Relaxed structures: Cu2CdSiS3Te

In Cu2CdSiS3Te, every Cu atom was replaced by Li or Au. Each began in the structure of Cu2CdSiS3Te, and the atoms and the lattice relaxed within its symmetry.

Cu2CdSiS3Te (Cm), relaxed in PBEsol (GPAW):
{"group": "Cm", "cell": {"a": 7.925, "b": 7.857, "c": 6.528, "beta": 125.63}, "sites": [["Cd", "2a", 0.0099, 0.5, 0.5429], ["Cu", "4b", 0.498, 0.2762, 0.0005], ["S", "2a", 0.1184, 0, 0.2742], ["S", "4b", 0.1497, 0.2194, 0.7887], ["Si", "2a", 0.0372, 0, 0.5384], ["Te", "2a", 0.1506, 0.5, 0.2462]]}

Li2CdSiS3Te (Cm), relaxed in PBEsol (GPAW):
{"group": "Cm", "cell": {"a": 8.056, "b": 7.816, "c": 6.843, "beta": 124.05}, "sites": [["Cd", "2a", 0.0123, 0.5, 0.5335], ["Li", "4b", 0.4941, 0.2832, 0.0004], ["S", "2a", 0.1349, 0, 0.3068], ["S", "4b", 0.1375, 0.2178, 0.7712], ["Si", "2a", 0.037, 0, 0.5394], ["Te", "2a", 0.1643, 0.5, 0.2571]]}

Au2CdSiS3Te (Cm), relaxed in r2SCAN (VASP):
{"group": "Cm", "cell": {"a": 8.45, "b": 8.031, "c": 7.047, "beta": 126.05}, "sites": [["Au", "4b", 0.0882, 0.1953, 0.0316], ["Cd", "2a", 0.4585, 0.5, 0.5422], ["S", "2a", 0.1595, 0, 0.3319], ["S", "4b", 0.123, 0.2839, 0.7408], ["Si", "2a", 0.4751, 0, 0.5284], ["Te", "2a", 0.0529, 0.5, 0.2326]]}
